Trigonal LaTi2FeO6 from first principles

The starting structure is that of BiFeO3 (R3c), with half of the Fe replaced by La and Bi replaced by Ti in one ordered arrangement.

Method
r2SCAN: meta-GGA DFT (VASP), gave the structure
PBEsol: plane-wave DFT (VASP), relaxed for itself
LDA+U: plane-wave DFT (GPAW; U = 4.0 eV on Fe 3d), at the r2SCAN geometry

Computing times, on virtual CPUs of a shared Intel Xeon server
Method | k-points | One run
r2SCAN (VASP) | 8×8×8 | not given
PBEsol (VASP) | 8×8×8 | not given
LDA+U (GPAW) | 8×8×8 | 6.6 min on 8 CPUs
rSCAN (VASP) | 8×8×8 | not given
OFR2 (VASP) | 8×8×8 | not given
One run is the wall time to compute the 10-atom cell from scratch, at fixed geometry with those k-points, plus any analysis of its bands, orbitals and charges, which differs between methods.

r2SCAN often misses the gap of magnetic compounds like this one. Optical values are for the mean permittivity over polarisations, from direct transitions, broadened by 0.1 eV or more, and lack excitons, local fields and phonons. They have a k-mesh of their own (12×12×12), which can leave them a few per cent off. In tests on transparent crystals, the index at 589 nm was typically 11% too high in PBEsol and 6% too high in r2SCAN. Where d or f shells are partly filled, semilocal DFT can put their empty levels several eV too low, or make an insulator a metal, and the spectrum is then far off. The spins were started parallel, and another order may lie lower.

Structure
The crystal is trigonal (R3). Its primitive cell in POSCAR format:
LaTi2FeO6
1.0
2.6944 1.5556 4.5454
-2.6944 1.5556 4.5454
0 -3.1112 4.5454
O Ti Fe La
6 2 1 1
Direct
0.1618 0.7695 0.3777
0.7695 0.3777 0.1618
0.3777 0.1618 0.7695
0.7051 0.8326 0.2854
0.8326 0.2854 0.7051
0.2854 0.7051 0.8326
0.5119 0.5119 0.5119
0.0193 0.0193 0.0193
0.7294 0.7294 0.7294
0.2613 0.2613 0.2613

Properties
Formation energy (eV/atom): r2SCAN gives −3.017, PBEsol gives −2.775
Spin moment per atom (μB): r2SCAN gives 0.30, PBEsol gives 0.30, LDA+U gives 0.33
Volume per atom (Å³): r2SCAN gives 11.43, PBEsol gives 11.23
Reflectance at 589 nm (%): r2SCAN gives 12.6, PBEsol gives 14.0

It has no band gap in r2SCAN, and the states at the Fermi level are mainly Fe d and Ti d. PBEsol+DMFT in the program w2dynamics has no result, as it moved more charge than its fixed density allows.

Stability
At 0 K, the machine-learned potential PET-OMat-S finds no imaginary vibration in a supercell of 80 atoms.